Relaxed structures: V3Mo5

In V3Mo5, every Mo atom was replaced by Nb, Ta or Re. Each began in the structure of V3Mo5, and the atoms and the lattice relaxed within its symmetry.

V3Mo5 (P4/mmm), relaxed in BLYP (VASP):
{"group": "P4/mmm", "cell": {"a": 3.137, "c": 12.52}, "sites": [["Mo", "1b", 0, 0, 0.5], ["Mo", "2g", 0, 0, 0.2515], ["Mo", "2h", 0.5, 0.5, 0.1247], ["V", "1a", 0, 0, 0], ["V", "2h", 0.5, 0.5, 0.3774]]}

V3Mo5 (P4/mmm), relaxed in r2SCAN+rVV10+SOC (our DFT code):
{"group": "P4/mmm", "cell": {"a": 3.077, "c": 12.289}, "sites": [["Mo", "1b", 0, 0, 0.5], ["Mo", "2g", 0, 0, 0.2515], ["Mo", "2h", 0.5, 0.5, 0.1247], ["V", "1a", 0, 0, 0], ["V", "2h", 0.5, 0.5, 0.3771]]}

V3Mo5 (P4/mmm), relaxed in OFR2 (VASP):
{"group": "P4/mmm", "cell": {"a": 3.073, "c": 12.273}, "sites": [["Mo", "1b", 0, 0, 0.5], ["Mo", "2g", 0, 0, 0.2516], ["Mo", "2h", 0.5, 0.5, 0.1247], ["V", "1a", 0, 0, 0], ["V", "2h", 0.5, 0.5, 0.3772]]}

V3Mo5 (P4/mmm), relaxed in LDA (SIESTA):
{"group": "P4/mmm", "cell": {"a": 3.05, "c": 12.179}, "sites": [["Mo", "1b", 0, 0, 0.5], ["Mo", "2g", 0, 0, 0.2519], ["Mo", "2h", 0.5, 0.5, 0.1244], ["V", "1a", 0, 0, 0], ["V", "2h", 0.5, 0.5, 0.3773]]}

V3Nb5 (P4/mmm), unstable to distortion according to a learned potential, relaxed in r2SCAN+rVV10+SOC (our DFT code):
{"group": "P4/mmm", "cell": {"a": 3.174, "c": 12.821}, "sites": [["Nb", "1b", 0, 0, 0.5], ["Nb", "2g", 0, 0, 0.258], ["Nb", "2h", 0.5, 0.5, 0.121], ["V", "1a", 0, 0, 0], ["V", "2h", 0.5, 0.5, 0.3764]]}

V3Nb5 (P4/mmm), unstable to distortion according to a learned potential, relaxed in OFR2 (VASP):
{"group": "P4/mmm", "cell": {"a": 3.165, "c": 12.773}, "sites": [["Nb", "1b", 0, 0, 0.5], ["Nb", "2g", 0, 0, 0.2577], ["Nb", "2h", 0.5, 0.5, 0.1212], ["V", "1a", 0, 0, 0], ["V", "2h", 0.5, 0.5, 0.3765]]}

V3Nb5 (P4/mmm), unstable to distortion according to a learned potential, relaxed in HSE06 (our DFT code):
{"group": "P4/mmm", "cell": {"a": 3.176, "c": 12.754}, "sites": [["Nb", "1b", 0, 0, 0.5], ["Nb", "2g", 0, 0, 0.2602], ["Nb", "2h", 0.5, 0.5, 0.12], ["V", "1a", 0, 0, 0], ["V", "2h", 0.5, 0.5, 0.3759]]}

V3Ta5 (P4/mmm), relaxed in r2SCAN+rVV10+SOC (our DFT code):
{"group": "P4/mmm", "cell": {"a": 3.171, "c": 12.836}, "sites": [["Ta", "1b", 0, 0, 0.5], ["Ta", "2g", 0, 0, 0.2589], ["Ta", "2h", 0.5, 0.5, 0.1203], ["V", "1a", 0, 0, 0], ["V", "2h", 0.5, 0.5, 0.3774]]}

V3Ta5 (P4/mmm), relaxed in OFR2 (VASP):
{"group": "P4/mmm", "cell": {"a": 3.17, "c": 12.803}, "sites": [["Ta", "1b", 0, 0, 0.5], ["Ta", "2g", 0, 0, 0.2587], ["Ta", "2h", 0.5, 0.5, 0.1205], ["V", "1a", 0, 0, 0], ["V", "2h", 0.5, 0.5, 0.3774]]}

V3Ta5 (P4/mmm), relaxed in HSE06 (our DFT code):
{"group": "P4/mmm", "cell": {"a": 3.179, "c": 12.899}, "sites": [["Ta", "1b", 0, 0, 0.5], ["Ta", "2g", 0, 0, 0.2608], ["Ta", "2h", 0.5, 0.5, 0.1189], ["V", "1a", 0, 0, 0], ["V", "2h", 0.5, 0.5, 0.3774]]}

V3Re5 (P4/mmm), relaxed in BLYP (VASP):
{"group": "P4/mmm", "cell": {"a": 3.092, "c": 12.423}, "sites": [["Re", "1b", 0, 0, 0.5], ["Re", "2g", 0, 0, 0.2555], ["Re", "2h", 0.5, 0.5, 0.1211], ["V", "1a", 0, 0, 0], ["V", "2h", 0.5, 0.5, 0.3776]]}

V3Re5 (P4/mmm), relaxed in r2SCAN+rVV10+SOC (our DFT code):
{"group": "P4/mmm", "cell": {"a": 3.029, "c": 12.161}, "sites": [["Re", "1b", 0, 0, 0.5], ["Re", "2g", 0, 0, 0.2546], ["Re", "2h", 0.5, 0.5, 0.1218], ["V", "1a", 0, 0, 0], ["V", "2h", 0.5, 0.5, 0.3775]]}

V3Re5 (P4/mmm), relaxed in OFR2 (VASP):
{"group": "P4/mmm", "cell": {"a": 3.025, "c": 12.151}, "sites": [["Re", "1b", 0, 0, 0.5], ["Re", "2g", 0, 0, 0.255], ["Re", "2h", 0.5, 0.5, 0.1214], ["V", "1a", 0, 0, 0], ["V", "2h", 0.5, 0.5, 0.3774]]}

V3Re5 (P4/mmm), relaxed in HSE06 (our DFT code):
{"group": "P4/mmm", "cell": {"a": 3.021, "c": 12.166}, "sites": [["Re", "1b", 0, 0, 0.5], ["Re", "2g", 0, 0, 0.2556], ["Re", "2h", 0.5, 0.5, 0.1211], ["V", "1a", 0, 0, 0], ["V", "2h", 0.5, 0.5, 0.377]]}

V3Re5 (P4/mmm), relaxed in LDA (SIESTA):
{"group": "P4/mmm", "cell": {"a": 3.008, "c": 12.087}, "sites": [["Re", "1b", 0, 0, 0.5], ["Re", "2g", 0, 0, 0.2551], ["Re", "2h", 0.5, 0.5, 0.1212], ["V", "1a", 0, 0, 0], ["V", "2h", 0.5, 0.5, 0.3781]]}

V3Nb5 (P4/mmm), held on the lattice of V3Mo5, relaxed in r2SCAN+rVV10+SOC (our DFT code):
{"group": "P4/mmm", "cell": {"a": 3.077, "c": 12.289}, "sites": [["Nb", "1b", 0, 0, 0.5], ["Nb", "2g", 0, 0, 0.2575], ["Nb", "2h", 0.5, 0.5, 0.1214], ["V", "1a", 0, 0, 0], ["V", "2h", 0.5, 0.5, 0.3764]]}

V3Nb5 (P4/mmm), held on the lattice of V3Mo5, relaxed in OFR2 (VASP):
{"group": "P4/mmm", "cell": {"a": 3.073, "c": 12.274}, "sites": [["Nb", "1b", 0, 0, 0.5], ["Nb", "2g", 0, 0, 0.2572], ["Nb", "2h", 0.5, 0.5, 0.1215], ["V", "1a", 0, 0, 0], ["V", "2h", 0.5, 0.5, 0.3765]]}

V3Nb5 (P4/mmm), held on the lattice of V3Mo5, relaxed in HSE06 (our DFT code):
{"group": "P4/mmm", "cell": {"a": 3.068, "c": 12.245}, "sites": [["Nb", "1b", 0, 0, 0.5], ["Nb", "2g", 0, 0, 0.2593], ["Nb", "2h", 0.5, 0.5, 0.1205], ["V", "1a", 0, 0, 0], ["V", "2h", 0.5, 0.5, 0.3757]]}
